Relaxed structures: CsAuO2

In CsAuO2, every Cs atom was replaced by Na, K or Rb. Each began in the structure of CsAuO2, and the atoms and the lattice relaxed within its symmetry.

CsAuO2 (Cmcm), relaxed in PBEsol (Quantum ESPRESSO):
{"group": "Cmcm", "cell": {"a": 5.146, "b": 12.352, "c": 6.047}, "sites": [["Au", "4c", 0, 0.0022, 0.75], ["Cs", "4c", 0, 0.3071, 0.75], ["O", "8f", 0, 0.1062, 0.0043]]}

NaAuO2 (Cmcm), relaxed in PBEsol (Quantum ESPRESSO):
{"group": "Cmcm", "cell": {"a": 3.592, "b": 11.211, "c": 5.877}, "sites": [["Au", "4c", 0, 0.0033, 0.75], ["Na", "4c", 0, 0.2848, 0.75], ["O", "8f", 0, 0.1208, 0.0066]]}

KAuO2 (Cmcm), relaxed in PBEsol (Quantum ESPRESSO):
{"group": "Cmcm", "cell": {"a": 4.304, "b": 11.835, "c": 5.992}, "sites": [["Au", "4c", 0, 0.0028, 0.75], ["K", "4c", 0, 0.2949, 0.75], ["O", "8f", 0, 0.1118, 0.0054]]}

RbAuO2 (Cmcm), held on the lattice of CsAuO2, relaxed in PBEsol (Quantum ESPRESSO):
{"group": "Cmcm", "cell": {"a": 5.146, "b": 12.353, "c": 6.047}, "sites": [["Au", "4c", 0, 0.0015, 0.75], ["O", "8f", 0, 0.1069, 0.0031], ["Rb", "4c", 0, 0.3039, 0.75]]}
